Crystal record: Lu3Ni2PdPb3 (P-62m)

This crystal was derived from LuNiPb (P-62m) by replacing 33.3% of the Ni by Pd in an ordered pattern.

Method
r2SCAN: meta-GGA DFT (our DFT code), gave the structure
HSE06: hybrid DFT (our DFT code), relaxed for itself
PBEsol: plane-wave DFT (our DFT code), relaxed for itself
SevenNet-l3i5: machine-learned potential, relaxed for itself

Computing times, on virtual CPUs of a shared Intel Xeon server
Method | k-points | One run
r2SCAN (our DFT code) | 5×5×9 | 4 min on 1 CPU
r2SCAN (VASP) | 5×5×9 | not given
PBEsol (our DFT code) | 5×5×9 | 3.3 min on 1 CPU
MS-PBEl (VASP) | 5×5×9 | not given
r2SCAN (our DFT code, second run) | 5×5×9 | 5.3 min on 2 CPUs
HSE06 (our DFT code) | 5×5×9 | 3.4 min on 12 CPUs
SevenNet-l3i5 | n/a | under 1 s on 1 CPU
One run is the wall time to compute the 9-atom cell from scratch, at fixed geometry with those k-points, plus any analysis of its bands, orbitals and charges, which differs between methods.

The properties listed below are for a state with no moment on Ni. HSE06 tends to make a metal's bands too wide and its moments too large, so a GGA is often nearer to measurement. The density of states is a broadened average over interpolated bands, and can be 20% or more from the value at the Fermi level itself.

Structure
{"space_group": "P-62m (No. 189)", "abc_angstrom": [7.423, 7.423, 3.89], "angles": [90, 90, 120], "sites": [["Pd", "1a", 0, 0, 0], ["Ni", "2d", 0.3333, 0.6667, 0.5], ["Lu", "3f", 0, 0.5985, 0], ["Pb", "3g", 0, 0.2766, 0.5]]}

Stability
At 0 K, SevenNet-l3i5 finds no imaginary vibration in a supercell of 18 atoms. Its r2SCAN energy of mixing from LuNiPb and LuPdPb in the P-62m structure is +28 meV/atom.

Properties
Formation energy (eV/atom): r2SCAN gives −0.520, HSE06 gives −0.586, PBEsol gives −0.489, SevenNet-l3i5 gives −0.483
Volume per atom (Å³): r2SCAN gives 20.62, HSE06 gives 20.78, PBEsol gives 20.16, SevenNet-l3i5 gives 21.09
Bulk modulus (GPa): SevenNet-l3i5 gives 83
Density of states within 0.4 eV of E_F (states/eV per atom): r2SCAN gives 0.43, HSE06 gives 0.35, PBEsol gives 0.44

It has no band gap in r2SCAN. It has none in HSE06 either.